Relaxed structures: Hf2ZrSi3N8

One point defect at a time was put into Hf2ZrSi3N8: N vacancy (site 1 of 8); N vacancy (site 8 of 8); Si-on-Hf antisite (site 1 of 2). The perfect cell has 28 atoms. Its lattice was held, and the atoms relaxed.

A neutral N vacancy (site 1 of 8) in Hf2ZrSi3N8 (P1), 28-atom cell, spin-polarized, relaxed in PBEsol:
27
Lattice="0.0034 5.2909 4.4475 4.571 2.6554 -4.456 -4.576 2.6544 -4.4617" pbc="T T T"
N -0.108 5.354 -4.981
Si -0.529 7.078 -4.862
Si -1.277 4.004 -4.845
Si 1.642 4.963 -4.784
N 2.237 3.703 -3.753
N 0.331 8.037 -3.751
N -2.544 4.14 -3.684
Si 3.321 6.716 -2.611
Si -2.809 7.498 -2.632
N 0.103 5.257 -2.199
N 3.914 5.141 -1.996
N -1.828 8.868 -2.018
Hf 1.603 4.104 -1.803
Zr -1.624 4.313 -1.779
Hf 0.084 7.211 -1.844
N 0.207 2.605 -1.522
N -2.377 6.273 -1.517
N 2.095 7.208 -1.544
N -0.47 7.805 0.132
N 2.382 4.623 0.184
N -1.859 3.621 0.259
Hf -0.028 1.86 0.43
Hf -2.884 6.901 0.382
Zr 2.941 7.024 0.368
N 0.068 5.24 1.579
Si -0.501 6.926 1.677
N 0.052 5.263 4.352

A neutral N vacancy (site 8 of 8) in Hf2ZrSi3N8 (P1), 28-atom cell, spin-polarized, relaxed in PBEsol:
27
Lattice="0.0034 5.2909 4.4475 4.571 2.6554 -4.456 -4.576 2.6544 -4.4617" pbc="T T T"
N -0.004 5.304 -5.019
Si -1.266 4.014 -4.859
Si 1.737 4.85 -4.859
Si -0.477 7.044 -4.862
N 2.303 3.637 -3.765
N -2.615 4.128 -3.781
N 0.309 8.132 -3.772
Si -0.478 1.736 -2.631
Si 3.318 6.671 -2.636
Si -2.838 7.507 -2.64
N 0.006 5.3 -2.286
N -2.16 1.955 -2.022
N 3.96 5.101 -2.016
N -1.795 8.834 -2.023
Hf 1.623 4.259 -1.821
Zr -1.707 4.409 -1.819
Hf 0.076 7.227 -1.83
N 0.386 2.659 -1.482
N -2.474 6.3 -1.489
N 2.076 6.964 -1.508
N -1.824 3.545 0.205
N 2.421 4.573 0.2
N -0.587 7.76 0.2
Hf -0.072 1.807 0.443
Zr 3.041 6.983 0.42
Hf -2.982 7.101 0.434
N 0.002 5.298 1.663

A neutral Si-on-Hf antisite (site 1 of 2) in Hf2ZrSi3N8 (P1), 28-atom cell, relaxed in PBEsol:
28
Lattice="0.0034 5.2909 4.4475 4.571 2.6554 -4.456 -4.576 2.6544 -4.4617" pbc="T T T"
N 0.017 5.303 -5.057
Si -1.211 3.952 -4.981
Si 1.766 4.861 -4.899
Si -0.505 7.019 -4.754
N 4.55 2.672 -4.46
N -2.433 4.166 -3.787
N 2.105 3.675 -3.732
N 0.331 7.934 -3.474
Si -0.438 1.731 -2.723
Si 3.323 6.672 -2.627
Si -2.858 7.477 -2.612
N -2.104 1.954 -2.077
N -0.029 5.511 -2.083
N -1.971 8.882 -2.054
N 3.911 5.1 -1.953
Zr -1.67 4.435 -1.81
Hf 1.604 4.387 -1.808
Si 0.364 7.139 -1.823
N 0.346 2.755 -1.579
N -2.695 6.191 -1.504
N 2.05 6.974 -1.517
N -0.469 7.656 -0.103
N -1.79 3.542 0.209
N 2.378 4.553 0.223
Hf 0.129 1.934 0.395
Hf -2.988 6.92 0.401
Zr 2.852 7.069 0.462
N -0.014 5.292 1.606
